Tetragonal In2SbF from first principles

In2SbF was built from In2AsF (Pmn21; itself made from InS by substitution) by replacing As by Sb.

GPAW relaxed the cell in PBEsol, with GPAW's PBE PAW data sets, plane waves to 600 eV, Gaussian smearing of 0.1 eV. A copy was also relaxed with the machine-learned potential SevenNet-l3i5.

Computing times, on virtual CPUs of a shared server
Method | k-points | One run
PBEsol (GPAW) | 10×3×10 | 3.2 min on 8 CPUs
SevenNet-l3i5 | n/a | under 1 s on 1 CPU
One run is the wall time to compute the 8-atom cell from scratch, at fixed geometry with those k-points, plus any analysis of its bands, orbitals and charges, which differs between methods.

The density of states is a broadened average over interpolated bands, and can be 20% or more from the value at the Fermi level itself.

The crystal is tetragonal (P4/nmm). Its primitive cell in extended XYZ format, in Å:
8
Lattice="4.0122 0 0 0 11.8305 0 0 0 4.0122" pbc="T T T"
F 0 0 1.505
F 2.006 0 3.511
Sb 0 3.901 3.511
Sb 2.006 7.929 1.505
In 0 10.446 3.511
In 0 6.944 3.511
In 2.006 1.385 1.505
In 2.006 4.886 1.505

Property | PBEsol | SevenNet-l3i5
Formation energy (eV/atom) | −0.766 | −0.884
Volume per atom (Å³) | 23.81 | 26.27
Density of states at E_F (states/eV per atom) | 0.39 | n/a

It has no band gap in PBEsol, and the states at the Fermi level are mainly Sb p and In s.

At 0 K, SevenNet-l3i5 finds it unstable, with imaginary vibration at the zone centre (down to 51i cm⁻¹).